Relaxed structures from a DFT study of interstitial Ti in C (Fd-3m)

They can include metastable forms and reference structures, such as a clean host or a free molecule. Learned potentials proposed many of the starting structures, and made any amorphous part.

A periodic cell (C280Ti, charge +1, net moment 1 μB), relaxed in r2SCAN with forces of up to 0.23 eV/Å left:
281
Lattice="0 -7.1195 10.6792 -7.1195 -10.6792 0 10.6792 0 -7.1195" pbc="T T T"
C 4.003 -10.237 -6.669
C 9.285 -1.371 -6.728
C 8.294 -4.158 -5.938
C 3.116 -9.343 -5.784
C 4.88 -7.578 -5.789
C 6.621 -5.836 -5.809
C 8.453 -0.474 -5.785
C 9.098 -3.36 -5.14
C 2.24 -10.223 -4.885
C 4.005 -8.451 -4.891
C 5.757 -6.7 -4.903
C 7.481 -4.975 -4.934
C 5.752 -3.134 -4.913
C 7.518 -1.366 -4.935
C 8.262 -2.385 -4.161
Ti 10.239 -2.337 -4.138
C 1.337 -9.343 -4.003
C 4.929 -9.299 -3.986
C 3.111 -7.563 -4.002
C 6.669 -7.568 -4.006
C 4.875 -5.798 -4.009
C 6.622 -4.051 -4.028
C 4.882 -2.234 -4.012
C 6.669 -0.463 -4.012
C 3.204 -10.956 -3.928
C 0.448 -10.239 -3.122
C 2.227 -8.445 -3.106
C 5.801 -8.431 -3.103
C 0.446 -6.685 -3.122
C 3.998 -6.675 -3.112
C 7.543 -6.691 -3.119
C 2.222 -4.898 -3.116
C 5.759 -4.914 -3.12
C 7.519 -3.156 -3.141
C 3.995 -3.12 -3.117
C 5.778 -1.344 -3.123
C 4.06 -10.137 -3.047
C 2.335 -11.836 -2.935
C -2.227 -11.132 -2.23
C 1.333 -11.083 -2.186
C 4.945 -11.07 -2.171
C -0.444 -9.354 -2.233
C 3.129 -9.293 -2.185
C 1.334 -7.563 -2.223
C 4.899 -7.546 -2.214
C -0.444 -5.805 -2.24
C 3.111 -5.783 -2.222
C 6.668 -5.783 -2.228
C 1.331 -4.011 -2.229
C 4.885 -4.008 -2.227
C 8.456 -4.002 -2.249
C 3.109 -2.228 -2.225
C 6.668 -2.23 -2.238
C 3.202 -12.83 -2.061
C -1.338 -6.708 -1.36
C 0.44 -4.922 -1.36
C 2.242 -13.783 -1.318
C 0.449 -12.018 -1.335
C -1.334 -10.243 -1.342
C 2.236 -10.193 -1.295
C 5.813 -10.2 -1.303
C -3.117 -8.471 -1.345
C 0.445 -8.462 -1.341
C 4.011 -8.42 -1.31
C 7.574 -8.441 -1.327
C 2.225 -6.669 -1.33
C 5.786 -6.662 -1.328
C 3.999 -4.891 -1.33
C 7.566 -4.887 -1.34
C 2.217 -3.118 -1.332
C 5.783 -3.117 -1.339
C 4.004 -1.339 -1.337
C 4.06 -11.95 -1.238
C -2.224 -9.355 -0.453
C -4.014 -7.585 -0.458
C -0.448 -7.584 -0.462
C -2.245 -5.836 -0.493
C -0.465 -4.059 -0.501
C 3.121 -14.684 -0.437
C 1.338 -12.899 -0.439
C 4.931 -12.89 -0.399
C -4.003 -11.129 -0.448
C -0.444 -11.126 -0.447
C 3.127 -11.083 -0.4
C 1.336 -9.326 -0.43
C 4.899 -9.318 -0.427
C 6.676 -7.552 -0.44
C 3.116 -7.544 -0.43
C 1.328 -5.788 -0.447
C 4.893 -5.774 -0.438
C 8.456 -5.777 -0.448
C 3.108 -3.999 -0.438
C 6.676 -3.999 -0.447
C 1.316 -2.229 -0.444
C 4.896 -2.224 -0.447
C 0.447 -13.792 0.447
C -1.331 -12.014 0.444
C -3.108 -10.236 0.442
C 0.446 -10.232 0.446
C -4.898 -8.463 0.441
C -1.336 -8.467 0.435
C 5.78 -8.439 0.449
C -3.134 -6.706 0.423
C 0.439 -6.7 0.423
C 7.565 -6.666 0.445
C -1.372 -4.974 0.367
C 5.786 -4.888 0.447
C 9.346 -4.895 0.448
C 0.403 -3.161 0.395
C 4.008 -3.111 0.448
C 4.011 -13.791 0.456
C 2.228 -12.004 0.456
C 5.801 -12.007 0.466
C 4.006 -10.208 0.468
C 2.224 -8.439 0.457
C 4.001 -6.658 0.456
C 2.215 -4.885 0.454
C 2.23 -1.335 0.45
C -0.667 -2.425 1.101
C 1.334 -14.685 1.336
C -3.992 -12.894 1.339
C -0.442 -12.901 1.336
C 3.111 -12.904 1.339
C -5.719 -11.067 1.334
C -2.215 -11.119 1.335
C 1.333 -11.119 1.339
C 4.885 -11.118 1.336
C -3.979 -9.324 1.334
C -0.444 -9.345 1.333
C 3.11 -9.328 1.345
C 6.657 -9.341 1.321
C -2.229 -7.578 1.321
C 1.332 -7.56 1.337
C 4.89 -7.552 1.341
C 8.449 -7.565 1.329
C -0.463 -5.835 1.283
C 3.109 -5.771 1.345
C 6.674 -5.779 1.337
C 10.233 -5.79 1.336
C 1.304 -3.992 1.344
C 4.898 -3.998 1.339
C 4.002 -15.58 2.225
C -1.329 -13.791 2.227
C 2.221 -13.796 2.225
C -3.093 -12 2.234
C 0.446 -12.011 2.227
C 3.994 -12.016 2.222
C -4.836 -10.18 2.237
C -1.326 -10.229 2.227
C 2.221 -10.229 2.228
C 5.757 -10.236 2.205
C 0.445 -8.453 2.224
C 7.536 -8.458 2.198
C -3.102 -8.447 2.222
C 3.994 -8.444 2.227
C -1.348 -6.699 2.205
C 2.218 -6.664 2.229
C 5.782 -6.668 2.227
C 9.341 -6.681 2.227
C 0.407 -4.939 2.182
C 4.008 -4.887 2.231
C 7.565 -4.896 2.227
C 2.252 -3.091 2.247
C -6.419 -11.773 2.374
C -0.659 -4.232 2.922
C 1.334 -16.471 3.117
C -0.443 -14.685 3.116
C 3.108 -14.69 3.112
C -2.21 -12.897 3.122
C 1.332 -12.906 3.114
C 4.875 -12.918 3.104
C -3.94 -11.074 3.138
C -0.439 -11.12 3.118
C 3.105 -11.126 3.113
C 6.622 -11.147 3.068
C 8.395 -9.364 3.057
C -2.205 -9.327 3.118
C 1.333 -9.341 3.116
C 4.874 -9.344 3.102
C -0.445 -7.564 3.11
C 3.108 -7.556 3.117
C 6.665 -7.569 3.109
C -2.279 -5.837 3.094
C 1.319 -5.777 3.115
C 4.895 -5.781 3.118
C 3.128 -3.997 3.126
C -5.575 -12.794 3.222
C 7.48 -10.273 3.926
C -1.33 -15.576 4.007
C 2.223 -15.578 4.004
C -3.093 -13.785 4.019
C 0.446 -13.796 4.005
C 3.993 -13.804 4
C -1.323 -12.008 4.01
C 2.219 -12.017 4.003
C 5.75 -12.037 3.984
C -3.074 -10.203 4.018
C 0.449 -10.231 4.007
C 3.99 -10.238 3.997
C 2.221 -8.451 4.004
C 5.758 -8.461 3.984
C -1.324 -8.445 4.005
C 0.443 -6.671 4.001
C 4.002 -6.672 4.005
C 7.565 -6.685 4.006
C -1.389 -4.943 3.973
C 2.232 -4.886 4.008
C -4.772 -11.937 4.084
C -6.428 -13.65 4.236
C 6.622 -9.368 4.848
C -0.443 -16.473 4.894
C -2.213 -14.686 4.899
C 1.333 -14.689 4.894
C -3.939 -12.882 4.944
C -0.439 -12.904 4.897
C 3.104 -12.911 4.891
C -2.199 -11.111 4.907
C 1.334 -11.125 4.894
C 4.869 -11.139 4.881
C -3.984 -9.321 4.908
C -0.438 -9.338 4.897
C 3.108 -9.346 4.891
C -2.223 -7.56 4.894
C 1.333 -7.562 4.893
C 4.887 -7.569 4.888
C -0.448 -5.782 4.879
C 3.118 -5.784 4.895
C 1.4 -4.004 4.952
C -3.106 -15.577 5.787
C 0.445 -15.58 5.782
C -4.836 -13.783 5.838
C -1.325 -13.798 5.787
C 2.221 -13.798 5.783
C -3.074 -12.003 5.812
C 0.448 -12.015 5.785
C 3.99 -12.024 5.779
C -1.32 -10.227 5.791
C 2.221 -10.236 5.783
C 0.448 -8.452 5.785
C 3.998 -8.459 5.779
C -1.334 -6.667 5.781
C 2.224 -6.674 5.782
C 5.784 -6.685 5.779
C 0.447 -4.887 5.786
C -2.222 -16.475 6.669
C -3.976 -14.687 6.697
C -0.441 -14.693 6.67
C -2.205 -12.907 6.685
C 1.334 -12.908 6.673
C -3.986 -11.114 6.691
C -0.439 -11.125 6.677
C 3.107 -11.129 6.671
C -2.219 -9.338 6.677
C 1.336 -9.345 6.674
C -0.444 -7.561 6.671
C 3.112 -7.568 6.671
C 1.335 -5.786 6.674
C -3.116 -17.363 7.559
C -4.891 -15.578 7.567
C -1.333 -15.588 7.555
C -3.097 -13.803 7.572
C -1.326 -12.023 7.562
C -3.112 -10.23 7.565
C 0.447 -10.236 7.562
C -1.334 -8.451 7.562
C 2.223 -8.457 7.564
C 0.444 -6.675 7.563
C -4.007 -16.476 8.45
C -2.22 -14.706 8.444
C -2.231 -11.136 8.44
C -0.45 -9.35 8.447
C -5.785 -14.691 8.456
C -4.002 -12.915 8.452
C 1.331 -7.569 8.452
C -4.897 -17.362 9.342
C -4.899 -13.804 9.339
C -3.129 -12.034 9.322
C -1.353 -10.251 9.315
C 0.439 -8.46 9.342
C -5.789 -16.472 10.231
C -0.451 -7.584 10.234

A periodic cell (C128Ti), relaxed in r2SCAN with forces of up to 0.29 eV/Å left:
129
Lattice="7.1195 -7.1195 0 7.1195 0 7.1195 0 -7.1195 7.1195" pbc="T T T"
C 3.094 -2.24 1.307
C 1.303 -0.45 1.306
C 6.697 -5.758 1.369
C 4.906 -3.966 1.369
C 7.535 -8.457 2.209
C 5.781 -6.658 2.23
C 4.002 -4.879 2.23
C 2.203 -3.126 2.209
C 2.961 -0.577 2.969
C 6.659 -7.558 3.109
C 4.891 -5.772 3.117
C 8.415 -5.784 3.078
C 3.105 -4.003 3.109
C 6.672 -3.989 3.122
C 1.303 -2.241 3.098
C 4.877 -2.246 3.079
C 7.579 -10.201 4.006
C 9.272 -8.505 3.969
C 5.781 -8.436 4.008
C 4 -6.66 4.006
C 7.54 -6.672 3.993
C 2.224 -4.879 4.008
C 5.777 -4.882 4.006
C 3.986 -3.119 3.993
C 10.028 -5.979 4.688
C 4.681 -0.635 4.687
C 6.697 -9.297 4.91
C 8.414 -7.588 4.882
C 4.891 -7.549 4.895
C 3.114 -5.771 4.895
C 6.666 -5.776 4.891
C 1.365 -3.967 4.91
C 4.886 -3.996 4.89
C 8.451 -4.011 4.889
C 3.073 -2.247 4.883
C 6.652 -2.209 4.89
C 11.075 -8.476 5.747
C 9.303 -6.701 5.747
C 7.654 -11.943 5.844
C 9.344 -10.218 5.788
C 5.84 -10.126 5.843
C 4.002 -8.437 5.787
C 7.56 -8.433 5.788
C 2.225 -6.659 5.787
C 5.777 -6.66 5.784
C 3.999 -4.882 5.784
C 7.556 -4.887 5.779
C 5.772 -3.103 5.778
C 10.242 -7.539 6.649
C 6.721 -11.062 6.725
C 4.907 -9.297 6.7
C 8.467 -9.314 6.683
C 3.106 -7.557 6.663
C 6.673 -7.544 6.678
C 1.366 -5.758 6.699
C 4.886 -5.776 6.67
C 8.452 -5.777 6.656
C 3.117 -3.989 6.677
C 6.662 -3.999 6.667
C 10.23 -3.96 6.707
C 4.885 -2.21 6.656
C 8.439 -2.223 6.656
C 6.703 -0.429 6.706
C 12.109 -5.676 6.848
C 2.204 -8.457 7.541
C 3.986 -6.672 7.547
C 7.579 -13.781 7.585
C 9.344 -11.997 7.567
C 4 -10.201 7.584
C 7.588 -10.189 7.596
C 11.121 -10.22 7.565
C 5.78 -8.434 7.567
C 9.354 -8.425 7.567
C 12.89 -8.438 7.556
C 7.559 -6.657 7.566
C 11.138 -6.641 7.577
C 5.772 -4.887 7.563
C 9.341 -4.89 7.556
C 7.548 -3.113 7.554
C 5.84 -11.944 7.66
C 4.877 -7.587 8.42
C 3.073 -5.783 8.419
C 8.44 -4.011 8.444
C 6.652 -2.223 8.443
C 8.466 -11.102 8.471
C 6.678 -9.314 8.472
C 10.239 -9.327 8.46
C 8.454 -7.542 8.459
C 12.013 -7.549 8.456
C 6.652 -5.777 8.456
C 10.234 -5.769 8.456
C 4.884 -4.01 8.456
C 9.272 -13.816 9.28
C 11.076 -12.039 9.31
C 12.89 -10.229 9.348
C 3.96 -8.505 9.28
C 11.123 -8.438 9.348
C 5.74 -6.702 9.309
C 9.341 -6.656 9.347
C 7.55 -4.889 9.348
C 7.56 -11.997 9.353
C 5.78 -10.218 9.351
C 9.353 -10.219 9.361
C 7.559 -8.425 9.36
C 4.683 -5.979 10.032
C 10.241 -11.137 10.246
C 8.454 -9.326 10.244
C 12.013 -9.33 10.237
C 6.645 -7.539 10.247
C 10.232 -7.549 10.237
C 8.452 -5.769 10.237
C 6.703 -3.96 10.237
C 10.87 -14.027 10.88
C 9.303 -12.038 11.084
C 7.558 -10.22 11.128
C 11.138 -10.21 11.144
C 5.739 -8.477 11.083
C 9.342 -8.439 11.13
C 7.572 -6.64 11.145
C 13.116 -11.786 11.281
Ti 11.922 -12.975 11.93
C 10.233 -9.331 12.017
C 8.452 -7.549 12.017
C 12.109 -10.938 12.112
C 6.843 -5.678 12.109
C 9.341 -10.23 12.896
C 7.551 -8.437 12.896
C 13.113 -13.625 13.118
C 11.274 -11.783 13.124

A periodic cell (C128Ti, charge +2), relaxed in HSE06:
129
Lattice="7.1195 -7.1195 0 7.1195 0 7.1195 0 -7.1195 7.1195" pbc="T T T"
C 6.69 -5.804 1.337
C 4.906 -4.021 1.344
C 3.129 -2.244 1.344
C 1.352 -0.467 1.344
C 7.58 -8.475 2.232
C 5.792 -6.698 2.221
C 4.017 -4.911 2.233
C 2.239 -3.133 2.233
C 6.684 -7.586 3.112
C 4.907 -5.81 3.113
C 8.472 -5.799 3.113
C 3.13 -4.027 3.117
C 6.695 -4.022 3.113
C 1.347 -2.244 3.117
C 4.912 -2.244 3.117
C 3.13 -0.461 3.117
C 7.573 -10.248 4.013
C 5.797 -8.476 4.014
C 9.348 -8.463 3.991
C 4.016 -6.693 4.017
C 7.57 -6.687 3.993
C 2.242 -4.916 4.014
C 5.806 -4.923 3.991
C 4.029 -3.145 3.989
C 3.132 -2.244 4.836
C 6.669 -9.359 4.89
C 4.906 -7.589 4.902
C 8.454 -7.568 4.88
C 3.135 -5.826 4.888
C 6.69 -5.805 4.893
C 10.244 -5.784 4.891
C 1.333 -4.04 4.894
C 4.928 -4.042 4.876
C 8.473 -4.021 4.902
C 6.711 -2.249 4.89
C 4.926 -0.447 4.894
C 9.337 -10.283 5.707
C 7.518 -8.443 5.748
C 11.169 -8.449 5.71
C 4.052 -4.983 5.739
C 5.865 -3.167 5.742
C 7.576 -12.034 5.807
C 5.793 -10.25 5.798
C 4.016 -8.474 5.798
C 2.241 -6.698 5.799
C 5.796 -6.7 5.784
C 9.327 -6.636 5.75
C 7.583 -4.912 5.784
C 6.683 -11.139 6.688
C 4.905 -9.362 6.687
C 8.312 -9.271 6.672
C 3.131 -7.587 6.688
C 6.661 -7.566 6.68
C 10.161 -7.431 6.67
C 1.354 -5.809 6.689
C 4.932 -5.837 6.677
C 8.451 -5.776 6.68
C 12.025 -5.796 6.688
C 3.221 -4.191 6.652
C 6.722 -4.045 6.678
C 10.248 -4.019 6.687
C 5.073 -2.332 6.654
C 8.474 -2.246 6.688
C 6.695 -0.468 6.688
Ti 10.259 -9.384 7.128
C 9.062 -8.179 7.518
C 4.334 -3.45 7.479
C 7.58 -13.816 7.576
C 9.379 -12.058 7.581
C 5.795 -12.03 7.576
C 4.016 -10.251 7.575
C 7.55 -10.233 7.583
C 2.24 -8.475 7.575
C 5.787 -8.469 7.576
C 12.942 -8.495 7.581
C 4.024 -6.705 7.575
C 11.117 -6.666 7.582
C 7.531 -6.648 7.583
C 5.85 -4.967 7.58
C 9.352 -4.903 7.576
C 7.589 -3.14 7.575
C 8.486 -11.123 8.457
C 6.672 -9.352 8.477
C 4.907 -7.585 8.469
C 12.009 -7.6 8.457
C 8.372 -7.485 8.528
C 3.141 -5.819 8.475
C 6.691 -5.805 8.474
C 10.238 -5.787 8.476
C 5.008 -4.121 8.513
C 8.471 -4.021 8.469
C 6.705 -2.255 8.474
C 10.221 -9.338 8.855
C 7.582 -12.028 9.341
C 9.358 -13.816 9.352
C 11.148 -12.056 9.374
C 5.794 -10.252 9.352
C 12.939 -10.265 9.373
C 4.017 -8.474 9.352
C 7.549 -8.461 9.381
C 5.794 -6.696 9.363
C 9.344 -6.665 9.38
C 7.581 -4.91 9.363
C 9.327 -10.265 9.455
C 11.149 -8.445 9.455
C 10.26 -11.161 10.278
C 8.441 -9.351 10.287
C 12.046 -9.375 10.278
C 6.677 -7.578 10.263
C 10.236 -7.557 10.286
C 4.913 -5.812 10.259
C 8.465 -5.79 10.262
C 6.698 -4.026 10.259
C 11.131 -13.808 11.132
C 9.358 -12.034 11.133
C 12.918 -12.034 11.148
C 7.575 -10.253 11.137
C 5.801 -8.478 11.133
C 11.143 -10.26 11.157
C 9.349 -8.465 11.161
C 7.574 -6.689 11.15
C 12.03 -11.145 12.038
C 10.249 -9.363 12.036
C 8.466 -7.58 12.04
C 6.688 -5.803 12.037
C 12.918 -13.811 12.927
C 11.133 -12.029 12.917
C 9.358 -10.253 12.917
C 7.582 -8.477 12.918

A periodic cell (C128Ti, charge +1, net moment 1 μB), relaxed in HSE06:
129
Lattice="7.1195 -7.1195 0 7.1195 0 7.1195 0 -7.1195 7.1195" pbc="T T T"
C 6.693 -5.768 1.347
C 4.901 -3.997 1.341
C 3.117 -2.226 1.335
C 1.349 -0.44 1.343
C 7.577 -8.447 2.233
C 4.01 -4.89 2.228
C 2.218 -3.123 2.211
C 5.812 -6.644 2.258
C 6.693 -7.555 3.133
C 4.904 -5.767 3.134
C 8.467 -5.779 3.124
C 3.107 -4.037 3.083
C 6.681 -3.994 3.125
C 1.306 -2.234 3.084
C 4.883 -2.225 3.12
C 3.116 -0.456 3.119
C 7.512 -10.261 3.955
C 9.303 -8.479 3.968
C 5.79 -8.447 4.018
C 4.01 -6.674 4.011
C 7.577 -6.668 4.022
C 2.199 -4.95 3.951
C 5.787 -4.878 4.024
C 3.973 -3.15 3.968
C 2.918 -2.407 4.686
C 1.206 -4.133 4.769
C 6.652 -9.355 4.873
C 4.9 -7.561 4.905
C 8.468 -7.579 4.905
C 3.107 -5.819 4.865
C 6.681 -5.776 4.907
C 10.245 -5.778 4.898
C 4.875 -3.989 4.913
C 8.464 -4.001 4.901
C 6.688 -2.219 4.9
C 4.951 -0.4 4.889
C 9.122 -10.453 5.568
C 7.513 -12.066 5.76
C 5.773 -10.239 5.781
C 4.007 -8.454 5.79
C 7.534 -8.469 5.761
C 2.218 -6.69 5.779
C 5.785 -6.669 5.791
C 9.365 -6.657 5.797
C 3.974 -4.934 5.753
C 7.572 -4.889 5.792
C 5.812 -3.095 5.806
C 11.368 -8.232 5.923
C 8.29 -9.474 6.548
C 2.922 -4.213 6.501
Ti 10.254 -9.452 6.552
C 6.652 -11.147 6.665
C 4.895 -9.346 6.676
C 3.117 -7.567 6.675
C 6.673 -7.571 6.676
C 10.321 -7.409 6.743
C 1.307 -5.816 6.668
C 4.884 -5.783 6.676
C 8.463 -5.779 6.678
C 12.041 -5.753 6.689
C 6.688 -4.001 6.682
C 10.241 -4 6.678
C 8.466 -2.222 6.679
C 6.719 -0.415 6.694
C 5.101 -2.128 6.773
C 9.304 -12.053 7.545
C 7.577 -13.788 7.575
C 5.791 -12.003 7.573
C 7.534 -10.261 7.552
C 4.007 -10.232 7.569
C 2.231 -8.453 7.569
C 5.782 -8.456 7.565
C 13.011 -8.389 7.634
C 4.003 -6.676 7.564
C 7.568 -6.676 7.558
C 11.174 -6.595 7.621
C 5.788 -4.893 7.562
C 9.351 -4.889 7.568
C 7.578 -3.11 7.571
C 9.433 -8.301 7.719
C 11.361 -10.103 7.78
C 8.466 -11.116 8.443
C 3.117 -5.784 8.446
C 6.673 -5.793 8.444
C 8.457 -4.009 8.447
C 6.672 -9.346 8.451
C 4.892 -7.568 8.454
C 8.45 -7.537 8.483
C 12.061 -7.52 8.502
C 10.25 -5.756 8.477
C 4.949 -4.013 8.498
C 6.719 -2.209 8.486
C 10.318 -9.281 8.608
C 11.124 -12.012 9.345
C 4.002 -8.457 9.346
C 7.568 -8.463 9.345
C 5.781 -6.682 9.339
C 7.558 -4.906 9.328
C 9.352 -13.79 9.351
C 7.577 -12 9.354
C 5.784 -10.229 9.353
C 9.365 -10.225 9.364
C 12.935 -10.23 9.373
C 11.172 -8.402 9.424
C 9.352 -6.662 9.358
C 10.245 -11.123 10.243
C 8.463 -9.343 10.241
C 6.674 -7.576 10.228
C 4.889 -5.792 10.229
C 8.446 -5.811 10.211
C 6.66 -4.018 10.217
C 12.04 -9.332 10.267
C 10.25 -7.544 10.265
C 11.125 -13.795 11.128
C 9.353 -12.009 11.131
C 12.89 -12.024 11.116
C 7.572 -10.229 11.132
C 11.13 -10.23 11.134
C 5.789 -8.458 11.128
C 9.351 -8.453 11.132
C 7.558 -6.692 11.116
C 12.012 -11.126 12.014
C 10.241 -9.343 12.021
C 8.457 -7.573 12.013
C 6.66 -5.802 12.003
C 12.936 -13.766 12.911
C 11.131 -12.006 12.91
C 9.35 -10.232 12.909
C 7.577 -8.449 12.912

A periodic cell (C128Ti), relaxed in HSE06:
129
Lattice="7.1195 -7.1195 0 7.1195 0 7.1195 0 -7.1195 7.1195" pbc="T T T"
C 6.45 -5.989 1.177
C 4.87 -4.02 1.314
C 3.099 -2.222 1.329
C 1.302 -0.451 1.315
C 7.547 -8.451 2.222
C 5.738 -6.701 2.222
C 3.989 -4.891 2.222
C 2.208 -3.112 2.222
C 6.67 -7.551 3.111
C 4.891 -5.771 3.111
C 8.484 -5.742 3.149
C 3.099 -4.005 3.111
C 6.701 -3.958 3.15
C 1.318 -2.223 3.111
C 4.881 -2.235 3.099
C 3.087 -0.442 3.1
C 7.548 -10.232 4.002
C 9.322 -8.454 4
C 5.789 -8.438 4.016
C 4.002 -6.651 4.015
C 7.557 -6.651 4.003
C 2.208 -4.892 4.003
C 5.789 -4.883 4.003
C 3.987 -3.119 4
C 6.671 -9.342 4.902
C 8.439 -7.56 4.893
C 4.893 -7.548 4.905
C 3.1 -5.771 4.903
C 6.669 -5.773 4.896
C 10.215 -5.782 4.892
C 1.302 -4.019 4.883
C 4.882 -4.003 4.894
C 8.454 -3.988 4.911
C 3.088 -2.235 4.892
C 6.66 -2.226 4.892
C 4.852 -0.471 4.863
C 7.453 -12.105 5.614
C 5.739 -10.231 5.753
C 9.319 -10.24 5.809
C 7.557 -8.451 5.803
C 11.094 -8.466 5.777
C 4.002 -8.438 5.803
C 2.21 -6.701 5.753
C 5.778 -6.661 5.792
C 9.324 -6.672 5.782
C 3.989 -4.883 5.803
C 7.555 -4.885 5.789
C 5.769 -3.116 5.782
C 6.451 -11.276 6.464
C 1.165 -5.991 6.461
C 11.908 -5.838 6.615
C 6.602 -0.533 6.615
C 4.891 -9.343 6.683
C 8.485 -9.304 6.712
C 3.099 -7.551 6.683
C 6.669 -7.556 6.68
C 10.215 -7.562 6.671
C 4.885 -5.773 6.681
C 8.441 -5.779 6.675
C 3.138 -3.958 6.712
C 6.663 -4 6.675
C 10.216 -4.003 6.672
C 4.88 -2.227 6.672
C 8.439 -2.224 6.673
C 7.452 -13.959 7.468
C 5.601 -12.103 7.469
C 12.865 -8.482 7.55
C 11.076 -6.693 7.55
Ti 7.634 -11.927 7.646
C 3.989 -10.232 7.562
C 11.145 -10.193 7.577
C 2.207 -8.45 7.562
C 5.789 -8.451 7.57
C 9.367 -8.415 7.577
C 3.989 -6.65 7.57
C 7.555 -6.665 7.569
C 5.776 -4.885 7.569
C 9.327 -4.89 7.564
C 7.55 -3.112 7.564
C 9.526 -11.801 7.771
C 7.758 -10.034 7.77
C 6.701 -9.304 8.495
C 10.286 -9.276 8.49
C 4.882 -7.559 8.45
C 11.982 -7.578 8.453
C 8.454 -7.542 8.466
C 6.663 -5.779 8.453
C 10.216 -5.782 8.451
C 3.138 -5.742 8.495
C 4.9 -3.988 8.465
C 8.441 -4.001 8.453
C 6.66 -2.224 8.451
C 8.686 -10.879 8.694
C 9.319 -13.764 9.332
C 5.795 -10.241 9.332
C 12.901 -10.223 9.35
C 3.987 -8.453 9.335
C 5.769 -6.671 9.338
C 7.55 -4.89 9.342
C 11.145 -11.996 9.38
C 7.564 -8.416 9.38
C 11.138 -8.42 9.361
C 9.336 -6.658 9.35
C 7.758 -11.803 9.539
C 9.476 -10.085 9.488
C 12.025 -9.324 10.249
C 6.66 -7.561 10.227
C 10.237 -7.536 10.249
C 4.88 -5.782 10.226
C 8.439 -5.782 10.23
C 6.66 -4.003 10.229
C 10.286 -11.083 10.297
C 8.479 -9.276 10.298
C 11.094 -13.796 11.108
C 12.865 -12.023 11.091
C 5.763 -8.466 11.107
C 7.535 -6.695 11.091
C 9.367 -11.996 11.158
C 7.564 -10.194 11.158
C 11.138 -10.211 11.153
C 9.347 -8.421 11.152
C 6.601 -5.838 11.92
C 11.982 -11.12 11.995
C 10.236 -9.324 12.038
C 8.441 -7.578 11.995
C 12.84 -13.838 12.854
C 11.076 -12.023 12.88
C 9.335 -10.223 12.915
C 7.536 -8.482 12.879

A periodic cell (C128Ti, charge -1, net moment 1 μB), relaxed in HSE06:
129
Lattice="7.1195 -7.1195 0 7.1195 0 7.1195 0 -7.1195 7.1195" pbc="T T T"
C 4.902 -3.995 1.347
C 3.107 -2.252 1.311
C 1.33 -0.449 1.336
C 6.707 -5.772 1.372
C 7.552 -8.462 2.225
C 5.793 -6.672 2.236
C 4.008 -4.894 2.227
C 2.213 -3.126 2.224
C 3.001 -0.552 3.005
C 6.677 -7.562 3.121
C 4.9 -5.783 3.118
C 8.453 -5.784 3.114
C 3.114 -4.013 3.112
C 6.68 -4.004 3.115
C 4.906 -2.278 3.066
C 1.318 -2.235 3.118
C 7.578 -10.218 4.01
C 9.306 -8.48 3.986
C 5.787 -8.447 4.008
C 4.007 -6.671 4.006
C 7.564 -6.669 4.006
C 2.23 -4.893 4.009
C 5.786 -4.894 4.005
C 4.002 -3.132 3.99
C 4.758 -0.703 4.618
C 6.685 -9.324 4.905
C 4.897 -7.56 4.895
C 8.46 -7.548 4.89
C 3.12 -5.783 4.896
C 6.674 -5.78 4.896
C 1.362 -3.986 4.909
C 4.895 -4.007 4.89
C 8.421 -3.972 4.885
C 3.09 -2.251 4.883
C 6.679 -2.231 4.883
C 10.03 -5.579 5.021
C 11.102 -8.484 5.717
C 7.638 -11.971 5.833
C 5.785 -10.187 5.821
C 9.35 -10.233 5.782
C 4.003 -8.447 5.784
C 7.575 -8.437 5.784
C 2.231 -6.671 5.789
C 5.785 -6.671 5.784
C 9.314 -6.629 5.803
C 4.008 -4.895 5.784
C 7.55 -4.885 5.788
C 5.783 -3.114 5.777
C 10.264 -7.535 6.642
C 6.697 -11.094 6.704
C 4.896 -9.329 6.686
C 8.473 -9.328 6.672
C 3.114 -7.566 6.669
C 6.68 -7.559 6.673
C 1.369 -5.775 6.7
C 4.895 -5.787 6.672
C 8.43 -5.78 6.698
C 3.124 -4.003 6.675
C 6.664 -4.004 6.675
C 10.188 -3.933 6.735
C 4.896 -2.218 6.651
C 8.438 -2.213 6.67
C 6.738 -0.474 6.722
C 12.19 -5.828 6.871
C 5.787 -8.462 7.548
C 4.002 -6.686 7.55
C 7.6 -13.802 7.599
C 5.818 -11.97 7.631
C 9.354 -12.014 7.568
C 3.998 -10.224 7.577
C 7.584 -10.213 7.575
C 11.131 -10.233 7.561
C 2.215 -8.459 7.558
C 12.907 -8.462 7.567
C 9.367 -8.435 7.551
C 7.56 -6.666 7.571
C 11.165 -6.676 7.588
C 5.782 -4.901 7.566
C 9.326 -4.885 7.586
C 7.552 -3.118 7.567
C 10.248 -9.337 8.448
C 4.901 -7.606 8.408
C 8.469 -7.556 8.449
C 3.093 -5.796 8.433
C 8.47 -11.118 8.461
C 6.685 -9.34 8.454
C 12.022 -7.575 8.471
C 6.676 -5.794 8.451
C 10.246 -5.779 8.456
C 4.892 -4.027 8.462
C 8.439 -4.011 8.468
C 6.662 -2.236 8.458
C 9.309 -13.813 9.32
C 11.098 -12.07 9.322
C 5.788 -10.252 9.329
C 9.36 -10.23 9.344
C 3.978 -8.52 9.278
C 11.133 -8.452 9.346
C 7.582 -8.449 9.341
C 5.802 -6.719 9.28
C 9.351 -6.668 9.345
C 7.58 -12.011 9.36
C 12.896 -10.243 9.353
C 7.555 -4.901 9.356
C 4.761 -6.032 10.016
C 10.241 -11.136 10.236
C 8.463 -9.34 10.234
C 12.013 -9.332 10.23
C 6.683 -7.573 10.228
C 10.239 -7.559 10.234
C 8.457 -5.784 10.241
C 6.696 -3.983 10.247
C 4.032 -7.037 10.779
C 9.293 -11.98 11.115
C 7.556 -10.222 11.125
C 11.125 -10.198 11.112
C 5.809 -8.533 11.07
C 9.344 -8.444 11.125
C 7.573 -6.663 11.144
C 13.054 -11.838 11.252
Ti 11.916 -13.056 11.996
C 12.022 -10.985 12.037
C 10.226 -9.326 12.014
C 8.458 -7.56 12.019
C 6.815 -5.717 12.11
C 10.894 -11.826 12.908
C 9.31 -10.198 12.913
C 7.564 -8.457 12.903
C 13.128 -13.686 13.176
